Relaxed structures: InScN2

Films of InScN2 with (010) faces were cut to different thicknesses. Each has the bulk's composition, and bare surfaces. Indices refer to the conventional cell of the ordered crystal (Pna21). On the hexagonal axes of the simpler crystal in which Sc and In aren't told apart, (010) is of the type {11-20}. The in-plane lattice was held at the bulk's, and all atoms relaxed.

InScN2 (Pna21), relaxed in PBEsol (Quantum ESPRESSO):
{"group": "Pna2_1", "cell": {"a": 6.107, "b": 7.039, "c": 5.472}, "sites": [["In", "4a", 0.086, 0.6253, 0.998], ["N", "4a", 0.077, 0.1188, 0.3797], ["N", "4a", 0.0851, 0.6295, 0.3949], ["Sc", "4a", 0.085, 0.1259, 0.9974]]}

The (010) surface of InScN2 (Pna21), 3.5 Å film, relaxed in PBEsol (Quantum ESPRESSO):
8
Lattice="5.4719 0 0 0 6.107 0 0 0 14.833" pbc="T T F"
Sc 2.734 0.563 6.542
N 3.351 2.46 6.514
N 0.761 0.45 6.724
In 5.357 2.296 6.957
In 2.621 3.811 7.876
N 3.497 5.657 8.109
N 0.615 3.647 8.319
Sc 5.47 5.544 8.291

The (010) surface of InScN2 (Pna21), 7.0 Å film, relaxed in PBEsol (Quantum ESPRESSO):
16
Lattice="5.4719 0 0 0 6.107 0 0 0 18.3572" pbc="T T F"
Sc 2.732 0.583 6.513
N 0.739 0.484 6.57
N 3.31 2.487 6.628
In 5.372 2.345 6.839
Sc 0.033 5.603 8.22
N 3.402 5.69 8.19
In 2.754 3.632 8.324
N 0.59 3.603 8.384
N 0.59 0.549 9.973
In 2.754 0.579 10.033
Sc 0.033 2.55 10.137
N 3.402 2.637 10.167
In 5.372 5.399 11.519
N 3.31 5.54 11.729
N 0.739 3.538 11.787
Sc 2.732 3.637 11.844

The (010) surface of InScN2 (Pna21), 10.6 Å film, relaxed in PBEsol (Quantum ESPRESSO):
24
Lattice="5.4719 0 0 0 6.107 0 0 0 21.8813" pbc="T T F"
Sc 2.726 0.503 6.525
N 0.739 0.412 6.618
N 3.307 2.412 6.577
In 5.366 2.277 6.814
N 3.397 5.626 8.217
N 0.59 3.544 8.349
In 2.747 3.564 8.264
Sc 0.032 5.553 8.289
N 0.576 0.502 10.032
In 2.754 0.523 10.034
Sc 0.023 2.516 10.093
N 3.405 2.582 10.095
N 0.669 3.525 11.787
Sc 2.759 3.591 11.788
In 0.018 5.584 11.847
N 3.312 5.605 11.85
N 3.326 2.563 13.532
Sc 2.768 0.554 13.593
In 0.012 2.543 13.618
N 0.661 0.481 13.664
In 2.63 3.83 15.067
N 0.571 3.695 15.305
N 3.475 5.695 15.263
Sc 5.462 5.604 15.356
